MgTlSbCl6 (P312)

The starting structure is a calculated one from the Alexandria database (agm005091266).

Structure relaxed by HSE06 in our DFT code. Relaxed separately: r2SCAN (our DFT code) and rVV10+SOC (our DFT code).

Computing times, on virtual CPUs of a shared AMD EPYC server
Method | k-points | One run
HSE06 (our DFT code) | 5×5×4 | 67 s on 4 CPUs
r2SCAN (our DFT code) | 5×5×4 | 50 s on 1 CPU
rVV10+SOC (our DFT code) | 5×5×4 | 27 s on 2 CPUs
mBJ (VASP) | 5×5×4 | not given
rMS-RPBEl (VASP) | 5×5×4 | not given
RS-DDH (VASP) | 3×3×2 | not given
One run is the wall time to compute the 9-atom cell from scratch, at fixed geometry with those k-points, plus any analysis of its bands, orbitals and charges, which differs between methods. One run of RS-DDH (VASP) leaves out the run for its permittivity.

Property | Method and value
Band gap (eV) | HSE06 gives 4.00, r2SCAN gives 3.44, rVV10+SOC gives 2.70
Formation energy (eV/atom) | HSE06 gives −1.315, r2SCAN gives −1.428, rVV10+SOC gives −1.398
Volume per atom (Å³) | HSE06 gives 31.46, r2SCAN gives 30.61, rVV10+SOC gives 29.74
Bulk modulus (GPa) | rVV10+SOC gives 21
Harmonic-mean electron mass (m_e) | rVV10+SOC gives 1.606
Harmonic-mean hole mass (m_e) | r2SCAN gives 2.01, rVV10+SOC gives 1.89

In HSE06 the gap is nearly direct. Local-orbital LDA in the program SIESTA disagrees on the harmonic-mean electron mass, giving 1.027 m_e. All-electron LDA in the program FLEUR disagrees on the harmonic-mean hole mass, giving 2.73 m_e.

At 0 K, HSE06 finds no imaginary vibration at the zone centre, though local-orbital LDA in the program SIESTA finds a vibration that is very soft or unstable.

data_MgTlSbCl6
_symmetry_space_group_name_H-M 'P312'
_symmetry_Int_Tables_number 149
_cell_length_a 6.76
_cell_length_b 6.76
_cell_length_c 7.155
_cell_angle_alpha 90
_cell_angle_beta 90
_cell_angle_gamma 120
loop_
_atom_site_label
_atom_site_fract_x
_atom_site_fract_y
_atom_site_fract_z
Mg1 0.3333 0.6667 0.5
Cl1 0.0159 0.6374 0.2954
Sb1 0.6667 0.3333 0.5
Tl1 0 0 0

Mg has 6 Cl at 2.52 Å; Tl has 6 Cl at 3.28 Å; Sb has 6 Cl at 2.66 Å.